Relaxed structures: Au4In3Sb

One point defect at a time was put into Au4In3Sb: Au-on-Sb antisite; Au vacancy (next to 4 In and 2 Sb); Au vacancy (next to 5 In and 1 Sb). The perfect cell has 32 atoms. Its lattice was held, and the atoms relaxed.

A neutral Au-on-Sb antisite in Au4In3Sb (I4/mmm), 32-atom cell, relaxed in r2SCAN:
{"group": "I4/mmm", "cell": {"a": 8.031, "c": 22.767}, "sites": [["Au", "2b", 0, 0, 0.5], ["Au", "4e", 0, 0, 0.127], ["Au", "4e", 0, 0, 0.3769], ["Au", "8f", 0.25, 0.25, 0.25], ["Au", "8g", 0, 0.5, 0.1235], ["Au", "8h", 0.2462, 0.2462, 0.5], ["In", "4c", 0, 0.5, 0], ["In", "4e", 0, 0, 0.2523], ["In", "16m", 0.25, 0.25, 0.3762], ["Sb", "2a", 0, 0, 0], ["Sb", "4d", 0, 0.5, 0.25]]}

A neutral Au-on-Sb antisite in Au4In3Sb (I4/mmm), 32-atom cell, relaxed in PBEsol:
{"group": "I4/mmm", "cell": {"a": 7.963, "c": 22.575}, "sites": [["Au", "2b", 0, 0, 0.5], ["Au", "4e", 0, 0, 0.1275], ["Au", "4e", 0, 0, 0.3779], ["Au", "8f", 0.25, 0.25, 0.25], ["Au", "8g", 0, 0.5, 0.1238], ["Au", "8h", 0.2457, 0.2457, 0.5], ["In", "4c", 0, 0.5, 0], ["In", "4e", 0, 0, 0.2534], ["In", "16m", 0.2499, 0.2499, 0.1239], ["Sb", "2a", 0, 0, 0], ["Sb", "4d", 0, 0.5, 0.25]]}

A neutral Au vacancy (next to 4 In and 2 Sb) in Au4In3Sb (I4/mmm), 32-atom cell, relaxed in r2SCAN:
{"group": "Fmmm", "cell": {"a": 11.358, "b": 11.358, "c": 22.767}, "sites": [["Au", "4b", 0, 0, 0.5], ["Au", "8e", 0.25, 0.25, 0], ["Au", "8f", 0.25, 0.25, 0.25], ["Au", "8i", 0, 0, 0.2505], ["Au", "16m", 0, 0.2474, 0.1223], ["Au", "16n", 0.2493, 0, 0.126], ["In", "8d", 0.25, 0, 0.25], ["In", "8h", 0, 0.2471, 0], ["In", "8i", 0, 0, 0.1253], ["In", "8i", 0, 0, 0.3753], ["In", "16j", 0.25, 0.25, 0.1249], ["Sb", "8c", 0, 0.25, 0.25], ["Sb", "8g", 0.2366, 0, 0.5]]}

A neutral Au vacancy (next to 4 In and 2 Sb) in Au4In3Sb (I4/mmm), 32-atom cell, relaxed in PBEsol:
{"group": "Fmmm", "cell": {"a": 11.261, "b": 11.261, "c": 22.575}, "sites": [["Au", "4b", 0, 0, 0.5], ["Au", "8e", 0.25, 0.25, 0], ["Au", "8f", 0.25, 0.25, 0.25], ["Au", "8i", 0, 0, 0.2496], ["Au", "16m", 0, 0.2478, 0.1227], ["Au", "16n", 0.2492, 0, 0.1257], ["In", "8d", 0.25, 0, 0.25], ["In", "8h", 0, 0.2458, 0], ["In", "8i", 0, 0, 0.1235], ["In", "8i", 0, 0, 0.3749], ["In", "16j", 0.25, 0.25, 0.125], ["Sb", "8c", 0, 0.25, 0.25], ["Sb", "8g", 0.2381, 0, 0.5]]}

A neutral Au vacancy (next to 5 In and 1 Sb) in Au4In3Sb (I4/mmm), 32-atom cell, relaxed in r2SCAN:
{"group": "I4mm", "cell": {"a": 8.031, "c": 22.767}, "sites": [["Au", "2a", 0, 0, 0.1293], ["Au", "2a", 0, 0, 0.3794], ["Au", "2a", 0, 0, 0.6211], ["Au", "4b", 0, 0.5, 0.1257], ["Au", "4b", 0, 0.5, 0.3723], ["Au", "8c", 0.2473, 0.2473, 0.9986], ["Au", "8c", 0.2488, 0.2488, 0.7511], ["In", "2a", 0, 0, 0.0067], ["In", "2a", 0, 0, 0.5004], ["In", "4b", 0, 0.5, 0.2488], ["In", "8c", 0.2473, 0.2473, 0.8746], ["In", "8c", 0.2493, 0.2493, 0.1249], ["Sb", "2a", 0, 0, 0.2555], ["Sb", "2a", 0, 0, 0.7415], ["Sb", "4b", 0, 0.5, 0.4995]]}

A neutral Au vacancy (next to 5 In and 1 Sb) in Au4In3Sb (I4/mmm), 32-atom cell, relaxed in PBEsol:
{"group": "I4mm", "cell": {"a": 7.963, "c": 22.575}, "sites": [["Au", "2a", 0, 0, 0.1295], ["Au", "2a", 0, 0, 0.3786], ["Au", "2a", 0, 0, 0.6211], ["Au", "4b", 0, 0.5, 0.1251], ["Au", "4b", 0, 0.5, 0.3723], ["Au", "8c", 0.2478, 0.2478, 0.9989], ["Au", "8c", 0.2489, 0.2489, 0.7513], ["In", "2a", 0, 0, 0.0058], ["In", "2a", 0, 0, 0.4999], ["In", "4b", 0, 0.5, 0.2485], ["In", "8c", 0.2463, 0.2463, 0.8749], ["In", "8c", 0.2493, 0.2493, 0.1252], ["Sb", "2a", 0, 0, 0.2551], ["Sb", "2a", 0, 0, 0.742], ["Sb", "4b", 0, 0.5, 0.4992]]}
